Hexagonal AlB2N2P from first principles

The starting structure is that of BN (P6_3/mmc), with 1/3 of the N replaced by P and 1/3 of the B replaced by Al in one ordered arrangement.

Method
We optimised the atoms and lattice with plane-wave PBE+D3(BJ) in ABINIT, keeping the symmetry. We then ran the hybrid PBE0 (VASP) on the result. For comparison we relaxed it with the machine-learned potential PET-OMat-S+D3(BJ).

Computing times, on virtual CPUs of a shared server
Method | k-points | One run
PBE+D3(BJ) (ABINIT) | 10×10×1 | 2.6 min on 4 CPUs
r2SCAN+D3(BJ) (VASP) | 10×10×1 | not given
PBE0 (VASP) | 6×6×1 | not given
PET-OMat-S+D3(BJ) | n/a | under 1 s on 1 CPU
One run is the wall time to compute the 12-atom cell from scratch, at fixed geometry with those k-points, plus any analysis of its bands, orbitals and charges, which differs between methods.

A machine-learned potential finds that this structure, once disturbed, distorts and gains at least 365 meV per atom. The formation energy's elemental references include orthorhombic P.

Structure
The crystal is hexagonal (P-6m2). Its primitive cell in extended XYZ format, in Å:
12
Lattice="2.9903 0 0 -1.4952 2.5897 0 0 0 20.0352" pbc="T T T"
B 0 0 16.71
B 0 0 3.326
B 0 0 0
B 0 0 10.018
N 1.495 0.863 13.275
N 0 1.726 16.706
N 0 1.726 3.33
N 1.495 0.863 6.76
Al 0 0 13.246
Al 0 0 6.789
P 1.495 0.863 0
P 0 1.726 10.018

Al has 3 N at 1.73 Å.

Properties
Property | PBE+D3(BJ) | PBE0 | PET-OMat-S+D3(BJ)
Band gap (eV) | 0.18 | 0.97 | n/a
Formation energy (eV/atom) | −0.137 | n/a | −0.179
Volume per atom (Å³) | 12.93 | n/a | 12.99

The PBE+D3(BJ) gap is so narrow that the bands may be crossed or inverted. In GPAW, PBE+D3(BJ) gives a formation energy of −0.097 eV/atom. Local-orbital LDA in the program CP2K disagrees on the formation energy, giving −0.333 eV/atom.

Stability
At 0 K, PET-OMat-S+D3(BJ) finds it unstable, with imaginary vibration at the zone centre (down to 538i cm⁻¹).